Relaxed structures: SrPb2Te3

In SrPb2Te3, one Pb atom in 10 was replaced by In, Sn or Bi. All runs used one cell of 30 atoms, in which the atoms and the lattice relaxed.

SrPb2Te3 (C2/m), relaxed in r2SCAN:
{"group": "C2/m", "cell": {"a": 8.073, "b": 14.039, "c": 4.668, "beta": 125.28}, "sites": [["Pb", "4g", 0, 0.3337, 0], ["Sr", "2a", 0, 0, 0], ["Te", "2d", 0, 0.5, 0.5], ["Te", "4h", 0, 0.1702, 0.5]]}

SrPb2Te3 (C2/m), relaxed in r2SCAN+rVV10:
{"group": "C2/m", "cell": {"a": 8.019, "b": 13.951, "c": 4.636, "beta": 125.26}, "sites": [["Pb", "4g", 0, 0.3338, 0], ["Sr", "2a", 0, 0, 0], ["Te", "2d", 0, 0.5, 0.5], ["Te", "4h", 0, 0.1702, 0.5]]}

In substituting for Pb in SrPb2Te3 (C2/m), 1 in 10, relaxed in r2SCAN:
30
Lattice="6.9775 3.2777 -7.005 6.9775 3.2777 7.005 9.3189 -6.5887 0" pbc="T T T"
Pb 9.314 -0.037 -4.68
Pb 13.964 -0.02 -4.679
Te 13.968 -3.312 -4.619
Te 9.305 3.274 -4.621
Te 6.997 -0.075 -2.38
Te 11.637 0.002 -2.387
Te 16.292 -0.042 -2.387
Pb 11.634 -3.297 -2.332
Pb 6.981 3.248 -2.337
Pb 11.629 3.301 -2.337
Te 9.259 -3.288 -0.057
Sr 9.319 -6.584 0.001
Te 13.966 -3.313 -0.005
Sr 4.654 -0.011 0.001
Sr 9.325 0 0.012
Sr 13.964 -0.02 -0.006
Sr 18.604 -0.04 0.012
Te 9.305 3.274 0.014
Te 13.962 3.273 -0.005
Pb 11.637 -3.28 2.325
Pb 16.275 -3.305 2.346
Pb 11.654 3.265 2.346
Te 6.983 -0.006 2.386
Te 11.674 -0.028 2.418
Te 16.254 -0.012 2.418
Te 13.954 -3.242 4.625
Te 9.305 3.274 4.618
Pb 9.317 -0.02 4.673
In 13.964 -0.02 4.694
Te 11.692 -0.03 6.948

In substituting for Pb in SrPb2Te3 (C2/m), 1 in 10, relaxed in PBEsol:
30
Lattice="6.8708 3.2271 -6.9126 6.8708 3.2271 6.9126 9.1818 -6.4984 0" pbc="T T T"
Te 13.76 -3.271 -4.555
Pb 9.182 -0.035 -4.632
Pb 13.754 -0.027 -4.622
Te 9.163 3.223 -4.559
Te 16.047 -0.053 -2.359
Te 11.461 0 -2.359
Pb 11.462 -3.252 -2.296
Te 6.897 -0.082 -2.346
Pb 6.875 3.192 -2.297
Pb 11.452 3.253 -2.297
Te 9.12 -3.244 -0.057
Sr 9.181 -6.494 0.001
Te 13.757 -3.272 -0.005
Sr 4.585 -0.013 0.001
Sr 9.188 -0.003 0.016
Sr 13.754 -0.027 -0.01
Sr 18.32 -0.05 0.016
Te 9.163 3.223 0.02
Te 13.751 3.219 -0.005
Pb 16.028 -3.266 2.314
Pb 11.455 -3.246 2.28
Pb 11.48 3.213 2.314
Te 6.878 -0.009 2.357
Te 11.502 -0.034 2.388
Te 16.006 -0.019 2.388
Te 13.741 -3.198 4.566
Pb 9.175 -0.028 4.617
In 13.754 -0.027 4.623
Te 9.163 3.223 4.554
Te 11.517 -0.036 6.856

In substituting for Pb in SrPb2Te3 (C2/m), 1 in 10, relaxed in r2SCAN+rVV10:
30
Lattice="6.9282 3.2551 -6.9612 6.9282 3.2551 6.9612 9.2551 -6.5475 0" pbc="T T T"
Pb 9.255 -0.035 -4.657
Pb 13.867 -0.022 -4.651
Te 13.871 -3.293 -4.591
Te 9.239 3.251 -4.594
Te 6.952 -0.082 -2.363
Te 11.555 0.002 -2.372
Te 16.178 -0.047 -2.372
Pb 11.555 -3.276 -2.315
Pb 6.932 3.221 -2.319
Pb 11.547 3.282 -2.319
Te 9.192 -3.268 -0.059
Sr 9.254 -6.543 0
Te 13.869 -3.294 -0.005
Sr 4.623 -0.012 0
Sr 9.263 -0.002 0.015
Sr 13.867 -0.022 -0.008
Sr 18.471 -0.043 0.015
Te 13.864 3.249 -0.005
Te 9.239 3.251 0.016
Pb 11.551 -3.264 2.304
Pb 16.16 -3.286 2.331
Pb 11.573 3.241 2.331
Te 6.934 -0.007 2.371
Te 11.597 -0.03 2.406
Te 16.137 -0.015 2.406
Te 13.854 -3.218 4.598
Pb 9.251 -0.024 4.646
Te 9.239 3.251 4.589
In 13.867 -0.022 4.66
Te 11.613 -0.032 6.902

In substituting for Pb in SrPb2Te3 (C2/m), 1 in 10, relaxed in HSE06:
30
Lattice="6.9665 3.2736 -6.9884 6.9665 3.2736 6.9884 9.2946 -6.5599 0" pbc="T T T"
Pb 9.302 -0.024 -4.678
Pb 13.937 -0.008 -4.664
Te 13.938 -3.291 -4.601
Te 9.289 3.272 -4.605
Te 6.983 -0.072 -2.383
Te 11.616 0.014 -2.386
Te 16.257 -0.029 -2.386
Pb 11.605 -3.274 -2.325
Pb 6.969 3.236 -2.33
Pb 11.609 3.309 -2.33
Te 9.237 -3.27 -0.054
Sr 9.294 -6.555 0
Te 13.934 -3.29 -0.005
Sr 4.646 -0.007 0
Sr 9.307 0.007 0.014
Sr 13.937 -0.008 -0.005
Sr 18.566 -0.022 0.014
Te 9.289 3.272 0.012
Te 13.939 3.274 -0.005
Pb 11.605 -3.265 2.31
Pb 16.245 -3.276 2.336
Pb 11.628 3.261 2.336
Te 6.969 0.002 2.387
Te 11.657 -0.02 2.423
Te 16.216 0.005 2.423
Te 13.924 -3.216 4.606
Te 9.289 3.272 4.601
Pb 9.302 -0.014 4.663
In 13.937 -0.008 4.685
Te 11.669 -0.019 6.934

Sn substituting for Pb in SrPb2Te3 (C2/m), 1 in 10, relaxed in r2SCAN:
30
Lattice="6.9911 3.2873 -7.0115 6.9911 3.2873 7.0115 9.3265 -6.5853 0" pbc="T T T"
Pb 9.33 -0.004 -4.685
Pb 13.985 -0.006 -4.685
Te 13.985 -3.299 -4.624
Te 9.322 3.286 -4.629
Te 7.005 -0.051 -2.388
Te 11.653 0.007 -2.387
Te 16.317 -0.02 -2.387
Pb 11.646 -3.293 -2.332
Pb 6.993 3.266 -2.331
Pb 11.651 3.307 -2.331
Te 9.294 -3.291 -0.03
Te 13.985 -3.299 -0.003
Sr 4.666 -0.005 -0.003
Sr 9.335 -0.003 0.012
Sr 13.985 -0.006 -0.005
Sr 18.636 -0.01 0.012
Te 9.322 3.286 0.003
Te 13.985 3.286 -0.003
Pb 11.649 -3.296 2.326
Pb 16.309 -3.293 2.339
Pb 11.662 3.28 2.339
Te 6.995 -0.001 2.388
Te 11.686 -0.007 2.413
Te 16.284 -0.006 2.413
Te 13.974 -3.25 4.624
Te 9.322 3.286 4.626
Pb 9.333 -0.008 4.68
Sn 13.985 -0.006 4.681
Sr 16.313 -3.295 7.009
Te 11.685 -0.009 6.982

Sn substituting for Pb in SrPb2Te3 (C2/m), 1 in 10, relaxed in PBEsol:
30
Lattice="6.8881 3.2371 -6.9169 6.8881 3.2371 6.9169 9.1932 -6.4937 0" pbc="T T T"
Te 13.783 -3.257 -4.558
Pb 9.198 -0.007 -4.632
Pb 13.782 -0.012 -4.624
Te 9.185 3.235 -4.565
Te 6.907 -0.056 -2.356
Te 11.483 0.005 -2.357
Te 16.08 -0.028 -2.357
Pb 11.479 -3.247 -2.296
Pb 6.89 3.209 -2.294
Pb 11.48 3.262 -2.294
Te 13.783 -3.257 -0.003
Te 9.156 -3.247 -0.032
Sr 4.599 -0.006 -0.003
Sr 9.202 -0.006 0.015
Sr 13.782 -0.012 -0.007
Sr 18.361 -0.018 0.015
Te 9.185 3.235 0.006
Te 13.78 3.233 -0.003
Pb 11.477 -3.253 2.285
Pb 16.072 -3.251 2.302
Pb 11.491 3.227 2.302
Te 6.892 -0.004 2.359
Te 11.519 -0.012 2.383
Te 16.044 -0.011 2.383
Te 13.768 -3.204 4.561
Pb 9.196 -0.013 4.62
Sn 13.782 -0.012 4.626
Te 9.185 3.235 4.561
Sr 16.076 -3.254 6.914
Te 11.519 -0.013 6.885

Sn substituting for Pb in SrPb2Te3 (C2/m), 1 in 10, relaxed in r2SCAN+rVV10:
30
Lattice="6.9422 3.265 -6.9673 6.9422 3.265 6.9673 9.2627 -6.5436 0" pbc="T T T"
Pb 9.268 -0.005 -4.66
Pb 13.888 -0.008 -4.656
Te 13.889 -3.279 -4.595
Te 9.257 3.264 -4.601
Te 6.958 -0.052 -2.371
Te 11.572 0.007 -2.372
Te 16.204 -0.023 -2.372
Pb 11.567 -3.271 -2.315
Pb 6.944 3.24 -2.315
Pb 11.57 3.287 -2.315
Te 9.23 -3.271 -0.03
Te 13.889 -3.28 -0.003
Sr 4.634 -0.006 -0.003
Sr 9.271 -0.004 0.013
Sr 13.888 -0.008 -0.006
Sr 18.505 -0.013 0.013
Te 9.257 3.264 0.005
Te 13.888 3.263 -0.003
Pb 11.566 -3.276 2.307
Pb 16.196 -3.273 2.323
Pb 11.58 3.257 2.323
Te 6.946 -0.002 2.373
Te 11.606 -0.009 2.397
Te 16.17 -0.008 2.397
Te 13.876 -3.229 4.596
Te 9.257 3.264 4.597
Pb 9.268 -0.01 4.652
Sn 13.888 -0.008 4.653
Te 11.605 -0.01 6.938
Sr 16.2 -3.276 6.964

Sn substituting for Pb in SrPb2Te3 (C2/m), 1 in 10, relaxed in HSE06:
30
Lattice="6.9746 3.2809 -6.9945 6.9746 3.2809 6.9945 9.2994 -6.5615 0" pbc="T T T"
Pb 9.307 -0.001 -4.676
Pb 13.949 0 -4.675
Te 13.947 -3.283 -4.605
Te 9.299 3.281 -4.611
Te 6.988 -0.048 -2.388
Te 11.623 0.013 -2.387
Te 16.275 -0.013 -2.387
Pb 11.615 -3.277 -2.324
Pb 6.976 3.261 -2.325
Pb 11.622 3.301 -2.325
Te 9.269 -3.278 -0.029
Te 13.948 -3.283 -0.003
Sr 4.654 -0.003 -0.003
Sr 9.31 0.002 0.011
Sr 13.949 0 -0.004
Sr 18.588 -0.001 0.011
Te 9.299 3.281 0.004
Te 13.95 3.283 -0.003
Pb 11.617 -3.28 2.318
Pb 16.265 -3.276 2.332
Pb 11.633 3.276 2.332
Te 6.976 0.002 2.389
Te 11.657 -0.002 2.414
Te 16.242 0.002 2.414
Te 13.936 -3.233 4.606
Te 9.299 3.281 4.608
Pb 9.309 -0.003 4.67
Sn 13.949 0 4.669
Sr 16.269 -3.277 6.992
Te 11.655 -0.003 6.965

Bi substituting for Pb in SrPb2Te3 (C2/m), 1 in 10, relaxed in r2SCAN:
30
Lattice="6.9867 3.3307 -6.9905 6.9867 3.3307 6.9905 9.2979 -6.6246 0" pbc="T T T"
Te 13.955 -3.295 -4.622
Pb 9.261 0.042 -4.623
Pb 13.963 0.022 -4.639
Te 9.314 3.334 -4.63
Te 11.627 -0.018 -2.389
Te 7.02 0.084 -2.39
Te 16.298 0.062 -2.389
Pb 11.639 -3.284 -2.325
Pb 6.986 3.304 -2.327
Pb 11.642 3.365 -2.327
Te 9.225 -3.304 -0.076
Te 13.955 -3.3 -0.009
Sr 4.66 0.014 -0.016
Sr 9.337 0.021 0.02
Sr 13.963 0.022 -0.018
Sr 18.589 0.024 0.02
Te 9.314 3.334 0.01
Te 13.971 3.344 -0.009
Pb 7.002 3.311 2.319
Pb 11.626 3.358 2.319
Pb 11.678 -3.329 2.368
Te 6.984 0.009 2.369
Te 11.708 0.019 2.438
Te 16.218 0.025 2.438
Te 13.919 -3.37 4.6
Te 9.314 3.334 4.599
Pb 9.3 -0.003 4.665
Bi 13.963 0.022 4.717
Te 11.714 0.018 6.914
Sr 6.981 3.324 6.974

Bi substituting for Pb in SrPb2Te3 (C2/m), 1 in 10, relaxed in PBEsol:
30
Lattice="6.8945 3.2506 -6.889 6.8945 3.2506 6.889 9.2126 -6.5438 0" pbc="T T T"
Pb 9.184 -0.002 -4.603
Pb 13.801 -0.026 -4.58
Te 9.195 3.246 -4.55
Te 13.808 -3.285 -4.544
Te 6.932 -0.023 -2.36
Te 11.494 -0.019 -2.355
Te 16.108 -0.033 -2.355
Pb 11.521 -3.269 -2.283
Pb 6.9 3.227 -2.282
Pb 11.489 3.266 -2.282
Te 9.15 -3.277 -0.058
Te 13.807 -3.291 -0.008
Sr 4.603 -0.002 -0.01
Sr 9.223 -0.009 0.019
Sr 13.801 -0.026 -0.017
Sr 18.379 -0.042 0.019
Te 9.195 3.246 0.006
Te 13.795 3.239 -0.008
Pb 11.523 -3.3 2.286
Te 6.9 -0.016 2.345
Pb 6.901 3.229 2.282
Pb 11.488 3.264 2.282
Te 11.564 -0.023 2.406
Te 16.038 -0.029 2.406
Te 13.776 -3.279 4.529
Te 9.195 3.246 4.532
Pb 9.187 -0.032 4.606
Bi 13.801 -0.026 4.646
Te 11.558 -0.024 6.831
Sr 6.892 3.244 6.879

Bi substituting for Pb in SrPb2Te3 (C2/m), 1 in 10, relaxed in r2SCAN+rVV10:
30
Lattice="6.9404 3.3081 -6.946 6.9404 3.3081 6.946 9.2357 -6.5785 0" pbc="T T T"
Te 13.863 -3.271 -4.591
Pb 9.211 0.042 -4.609
Pb 13.87 0.023 -4.611
Te 9.252 3.312 -4.601
Te 11.549 -0.01 -2.373
Te 6.974 0.074 -2.374
Te 16.19 0.055 -2.373
Pb 11.564 -3.262 -2.307
Pb 6.944 3.285 -2.309
Pb 11.56 3.338 -2.309
Te 9.173 -3.28 -0.067
Te 13.863 -3.276 -0.009
Sr 4.631 0.014 -0.017
Sr 9.275 0.022 0.022
Sr 13.87 0.023 -0.02
Sr 18.465 0.023 0.022
Te 9.252 3.312 0.009
Te 13.877 3.321 -0.009
Pb 11.588 -3.305 2.337
Pb 6.949 3.287 2.306
Pb 11.555 3.337 2.306
Te 6.937 0.008 2.355
Te 11.629 0.02 2.422
Te 16.11 0.025 2.422
Te 13.825 -3.337 4.572
Pb 9.235 -0.001 4.639
Te 9.252 3.312 4.572
Bi 13.87 0.023 4.68
Te 11.626 0.018 6.879
Sr 6.933 3.302 6.929

Bi substituting for Pb in SrPb2Te3 (C2/m), 1 in 10, relaxed in HSE06:
30
Lattice="6.9737 3.3276 -6.9758 6.9737 3.3276 6.9758 9.2668 -6.5894 0" pbc="T T T"
Te 13.917 -3.267 -4.608
Pb 13.928 0.039 -4.633
Pb 9.241 0.053 -4.615
Te 9.295 3.334 -4.616
Te 11.599 -0.005 -2.389
Te 7.005 0.09 -2.389
Te 16.257 0.084 -2.389
Pb 11.608 -3.258 -2.319
Pb 6.972 3.295 -2.322
Pb 11.618 3.374 -2.322
Te 9.194 -3.279 -0.08
Te 13.915 -3.271 -0.008
Sr 4.647 0.019 -0.016
Sr 9.315 0.033 0.021
Sr 13.928 0.039 -0.018
Sr 18.542 0.046 0.021
Te 9.295 3.334 0.012
Te 13.942 3.35 -0.008
Pb 6.986 3.312 2.314
Pb 11.604 3.357 2.314
Pb 11.642 -3.302 2.361
Te 6.966 0.019 2.368
Te 11.683 0.034 2.442
Te 16.174 0.045 2.442
Te 13.879 -3.339 4.587
Te 9.295 3.334 4.583
Pb 9.275 0.009 4.657
Bi 13.928 0.039 4.704
Te 11.689 0.03 6.896
Sr 6.969 3.321 6.96
